TlPS2TeSe (P1)

This crystal was modelled from InPS2Se2 (P1) by replacing In by Al, then making a 1 + 1 superlattice of Se and Te (001) planes ({001} on the underlying tetragonal axes), then replacing Al by Tl.

Structure relaxed by r2SCAN in our DFT code. Also run on that structure: the hybrid HSE06 (our DFT code). Relaxed separately: PBEsol (our DFT code).

Computing times, on virtual CPUs of a shared AMD EPYC server
Method | k-points | One run
r2SCAN (our DFT code) | 5×6×6 | 2.5 min on 1 CPU
PBEsol (our DFT code) | 5×6×6 | 82 s on 1 CPU
SCAN (VASP) | 5×6×6 | not given
SCAN+rVV10 (VASP) | 5×6×6 | not given
B3LYP (VASP) | 3×3×3 | not given
HSE06 (our DFT code) | 3×3×3 | 63 s on 1 CPU
One run is the wall time to compute the 6-atom cell from scratch, at fixed geometry with those k-points, plus any analysis of its bands, orbitals and charges, which differs between methods.

Spin-orbit coupling is left out of the properties listed below, though the crystal holds Te and Tl. The formation energy's elemental references include orthorhombic P and the S8 molecule.

data_TlPS2TeSe
_symmetry_space_group_name_H-M 'P1'
_symmetry_Int_Tables_number 1
_cell_length_a 5.967
_cell_length_b 6.214
_cell_length_c 6.278
_cell_angle_alpha 115.74
_cell_angle_beta 117.02
_cell_angle_gamma 91.59
loop_
_atom_site_label
_atom_site_fract_x
_atom_site_fract_y
_atom_site_fract_z
P1 0.7409 0.228 0.4942
S1 0.8154 0.9175 0.2672
S2 0.6224 0.1497 0.7175
Te1 0.1527 0.5642 0.7704
Se1 0.4455 0.3718 0.2628
Tl1 0.0016 0.0006 0.9879

Tl has 2 S at 2.62 to 2.66, 1 Se at 2.71 and 1 Te at 2.84 Å.

Property | r2SCAN | HSE06 | PBEsol
Band gap (eV) | 1.03 | 1.53 | 0.50
Formation energy (eV/atom) | −0.178 | n/a | −0.097
Volume per atom (Å³) | 29.88 | n/a | 27.96
Bulk modulus (GPa) | n/a | n/a | 20
Harmonic-mean hole mass (m_e) | 0.60 | n/a | 0.19
Shear modulus (GPa) | n/a | n/a | 9

In r2SCAN the gap is direct. The cohesive energies that follow leave out zero-point motion and spin-orbit coupling. Auxiliary-field quantum Monte Carlo (AFQMC, in our DFT code with VASP) gives a cohesive energy of 2.92 ± 0.09 eV/atom at the r2SCAN geometry, while PBEsol gives 3.22, r2SCAN gives 2.86, Hartree-Fock gives 1.14 and the RPA on Hartree-Fock's orbitals gives 2.45.

At 0 K, r2SCAN finds no imaginary vibration at the zone centre.